Relaxed structures: TiSi

Films of TiSi with (110) faces were cut to different thicknesses. Each has the bulk's composition, and bare surfaces. The in-plane lattice was held at the bulk's, and all atoms relaxed.

The (110) surface of TiSi (Fm-3m), 3.6 Å film, relaxed in PBE (GPAW):
4
Lattice="3.6034 0 0 0 5.096 0 0 0 14.8008" pbc="T T F"
Si 1.802 0 6.255
Ti 1.802 2.548 6.866
Ti 0 0 7.934
Si 0 2.548 8.546

The (110) surface of TiSi (Fm-3m), 5.4 Å film, relaxed in PBE (GPAW):
6
Lattice="3.6034 0 0 0 5.096 0 0 0 16.6016" pbc="T T F"
Si 1.802 0 6.301
Ti 1.802 2.548 6.642
Ti 0 0 8.301
Si 0 2.548 8.301
Ti 1.802 2.548 9.959
Si 1.802 0 10.301

The (110) surface of TiSi (Fm-3m), 7.2 Å film, relaxed in PBE (GPAW):
8
Lattice="3.6034 0 0 0 5.096 0 0 0 18.4024" pbc="T T F"
Si 1.802 0 6.246
Ti 1.802 2.548 6.78
Ti 0 0 8.153
Si 0 2.548 8.462
Si 1.802 0 9.941
Ti 1.802 2.548 10.249
Ti 0 0 11.623
Si 0 2.548 12.156

The (110) surface of TiSi (Fm-3m), 9.0 Å film, relaxed in PBE (GPAW):
10
Lattice="3.6034 0 0 0 5.096 0 0 0 20.2033" pbc="T T F"
Si 1.802 0 6.258
Ti 1.802 2.548 6.669
Ti 0 0 8.265
Si 0 2.548 8.331
Si 1.802 0 10.102
Ti 1.802 2.548 10.102
Ti 0 0 11.938
Si 0 2.548 11.872
Ti 1.802 2.548 13.535
Si 1.802 0 13.945
